Crystal record: HgBe3S4 (Cm)

This crystal was built from HgZn3S4 (Cm; itself made from ZnS by substitution) by replacing Zn by Be.

How was it computed?
We optimised the atoms and lattice with plane-wave PBE in VASP, keeping the symmetry. We then ran the hybrid HSE06@PBE (GPAW) on the result. For comparison we relaxed it with the machine-learned potential SevenNet-0.

Computing times, on virtual CPUs of a shared server
Method | k-points | One run
PBE (VASP) | 6×4×6 | not given
HSE06@PBE (GPAW) | 4×2×4 | 2.8 min on 2 CPUs
SevenNet-0 | n/a | under 1 s on 1 CPU
One run is the wall time to compute the 8-atom cell from scratch, at fixed geometry with those k-points, plus any analysis of its bands, orbitals and charges, which differs between methods.

Spin-orbit coupling is left out of the properties listed below, though the crystal holds Hg. The formation energy's elemental references include the S8 molecule.

Where are the atoms?
data_HgBe3S4
_symmetry_space_group_name_H-M 'Cm'
_symmetry_Int_Tables_number 8
_cell_length_a 13.549
_cell_length_b 3.582
_cell_length_c 6.362
_cell_angle_alpha 90
_cell_angle_beta 116.52
_cell_angle_gamma 90
loop_
_atom_site_label
_atom_site_fract_x
_atom_site_fract_y
_atom_site_fract_z
S1 0.317 0 0.9792
S2 0.5854 0 0.9563
S3 0.7899 0 0.4606
S4 0.065 0 0.3652
Be1 0.5033 0 0.1645
Be2 0.7571 0 0.0903
Be3 0.2408 0 0.5738
Hg1 0.9916 0 0.6601

What does the calculation predict?
Property | Method and value
Band gap (eV) | PBE gives 1.83, HSE06@PBE gives 2.89
Formation energy (eV/atom) | PBE gives −0.696, SevenNet-0 gives −0.690
Volume per atom (Å³) | PBE gives 17.27, SevenNet-0 gives 17.42
Bulk modulus (GPa) | SevenNet-0 gives 67
Harmonic-mean electron mass (m_e) | PBE gives 0.271
Harmonic-mean hole mass (m_e) | PBE gives 0.65

In PBE the gap is direct; the valence edge is mainly S p; the conduction edge is mainly Hg s and S s.

What is known of its stability?
At 0 K, SevenNet-0 finds no imaginary vibration in a supercell of 64 atoms.